Relaxed structures: HfNbN2

One point defect at a time was put into HfNbN2: N vacancy; O interstitial. The perfect cell has 36 atoms. Its lattice was held, and the atoms relaxed.

A neutral O interstitial in HfNbN2 (P3m1), 36-atom cell, relaxed in PBEsol (VASP):
{"group": "R3m", "cell": {"a": 9.063, "c": 16.477}, "sites": [["Hf", "9b", 0.2139, 0.4277, 0.8894], ["Hf", "9b", 0.2206, 0.4412, 0.2217], ["Hf", "9b", 0.2207, 0.4413, 0.5561], ["N", "9b", 0.0844, 0.5422, 0.7982], ["N", "9b", 0.1083, 0.2166, 0.9769], ["N", "9b", 0.1087, 0.5544, 0.9741], ["N", "9b", 0.1096, 0.2192, 0.803], ["N", "9b", 0.1104, 0.2209, 0.6405], ["N", "9b", 0.1106, 0.2213, 0.4698], ["Nb", "3a", 0, 0, 0.0596], ["Nb", "3a", 0, 0, 0.3877], ["Nb", "3a", 0, 0, 0.7216], ["Nb", "18c", 0.0011, 0.3366, 0.0546], ["O", "3a", 0, 0, 0.1938]]}
